Relaxed structures: SnGeSeTe

In SnGeSeTe, one Se atom in 9 was replaced by P or Sb. All runs used one cell of 36 atoms, in which the atoms and the lattice relaxed.

SnGeSeTe (Cm), relaxed in PBEsol:
{"group": "Cm", "cell": {"a": 7.23, "b": 4.174, "c": 7.481, "beta": 109.77}, "sites": [["Ge", "2a", 0.0173, 0, 0.0012], ["Se", "2a", 0.2641, 0.5, 0.2595], ["Sn", "2a", 0.0066, 0.5, 0.4712], ["Te", "2a", 0.275, 0, 0.789]]}

P substituting for Se in SnGeSeTe (Cm), 1 in 9, relaxed in PBEsol:
36
Lattice="-1.3074 -6.2268 -6.9122 1.3074 -6.2268 6.9122 -9.5505 0 7.2263" pbc="T T T"
Se -3.623 -6.227 -5.053
Te -1.144 -10.388 -1.439
Te -4.774 -8.3 -1.357
Te -1.169 -6.227 -1.433
Te -4.774 -4.154 -1.357
Te -1.144 -2.065 -1.439
Te -8.39 -6.227 -1.233
Ge -3.507 -10.361 0.12
Ge -3.507 -2.093 0.12
Ge -3.587 -6.227 0.16
Ge -7.029 -8.166 0.321
Ge -7.029 -4.288 0.321
Ge -10.721 -6.227 0.36
Se -2.31 -8.315 1.863
P -5.939 -6.227 1.887
Se -2.31 -4.139 1.863
Se -5.926 -10.358 1.97
Se -5.926 -2.096 1.97
Se -9.55 -8.302 2.068
Se -9.55 -4.151 2.068
Sn -1.023 -10.394 3.333
Sn -4.723 -8.186 3.332
Sn -1.054 -6.227 3.309
Sn -4.723 -4.268 3.332
Sn -1.023 -2.059 3.333
Sn -8.142 -6.227 3.506
Te -3.461 -6.227 5.569
Te -7.069 -8.334 5.685
Te -7.069 -4.119 5.685
Ge -5.835 -6.227 7.106
Ge -9.422 -8.291 7.24
Ge -9.422 -4.163 7.24
Se -8.249 -6.227 8.985
Sn -3.348 -6.227 10.334
Sn -6.969 -8.325 10.439
Sn -6.969 -4.128 10.439

Sb substituting for Se in SnGeSeTe (Cm), 1 in 9, relaxed in PBEsol:
36
Lattice="-1.3033 -6.2596 -6.9791 1.3033 -6.2596 6.9791 -9.5852 0 7.3071" pbc="T T T"
Se -3.635 -6.26 -5.104
Te -1.146 -10.441 -1.448
Te -1.155 -6.26 -1.421
Te -1.146 -2.078 -1.448
Te -4.75 -8.331 -1.324
Te -8.418 -6.26 -1.267
Te -4.75 -4.188 -1.324
Ge -3.487 -10.451 0.135
Ge -3.539 -6.26 0.146
Ge -3.487 -2.069 0.135
Ge -7.106 -8.316 0.212
Ge -7.106 -4.204 0.212
Ge -10.745 -6.26 0.347
Se -2.303 -8.366 1.91
Sb -5.952 -6.26 1.927
Se -2.303 -4.153 1.91
Se -5.948 -10.444 2.004
Se -5.948 -2.076 2.004
Se -9.598 -8.362 2.084
Se -9.598 -4.158 2.084
Sn -1.025 -10.44 3.345
Sn -1.025 -2.08 3.345
Sn -1.048 -6.26 3.355
Sn -4.653 -8.392 3.472
Sn -4.653 -4.128 3.472
Sn -8.361 -6.26 3.614
Te -3.474 -6.26 5.643
Te -7.14 -8.321 5.703
Te -7.14 -4.198 5.703
Ge -5.841 -6.26 7.169
Ge -9.462 -8.349 7.327
Ge -9.462 -4.17 7.327
Se -8.286 -6.26 9.1
Sn -3.363 -6.26 10.43
Sn -7 -8.353 10.525
Sn -7 -4.166 10.525
